Computed properties of Sr2SbNbTe6 (P-3m1)

This crystal was modelled from Ba2SbNbSe6 (P-3m1; itself made from BaZrSe3 by substitution) by replacing Se by Te, then replacing Ba by Sr.

Quantum ESPRESSO relaxed the cell in PBEsol, with GBRV 1.5 ultrasoft PBEsol pseudopotentials, cutoffs of 40 Ry for the orbitals and 320 Ry for the density, and Gaussian smearing of 0.1 eV. A copy was also relaxed with the machine-learned potential PET-OMat-S.

Computing times, on virtual CPUs of a shared server
Method | k-points | One run
PBEsol (Quantum ESPRESSO) | 5×5×5 | 2.4 min on 8 CPUs
PET-OMat-S | n/a | under 1 s on 1 CPU
One run is the wall time to compute the 10-atom cell from scratch, at fixed geometry with those k-points, plus any analysis of its bands, orbitals and charges, which differs between methods.

A machine-learned potential finds that this structure, once disturbed, distorts and gains at least 110 meV per atom.

The crystal is trigonal (P-3m1). Its primitive cell in fractional coordinates:
a, b, c = 7.379, 7.379, 7.2 Å; α, β, γ = 90°, 90°, 120°
Te 0.8233 0.6466 0.7687
Te 0.3534 0.1767 0.7687
Te 0.8233 0.1767 0.7687
Te 0.1767 0.3534 0.2313
Te 0.6466 0.8233 0.2313
Te 0.1767 0.8233 0.2313
Nb 0 0 0
Sb 0 0 0.5
Sr 0.6667 0.3333 0.1678
Sr 0.3333 0.6667 0.8322

Nb has 2 Sb at 3.60 and 6 Te at 2.81 Å.

Property | PBEsol | PET-OMat-S
Formation energy (eV/atom) | −0.551 | −0.586
Volume per atom (Å³) | 33.95 | 36.81

It has no band gap in PBEsol.

At 0 K, PET-OMat-S finds it unstable, with imaginary vibration at the zone centre (down to 103i cm⁻¹).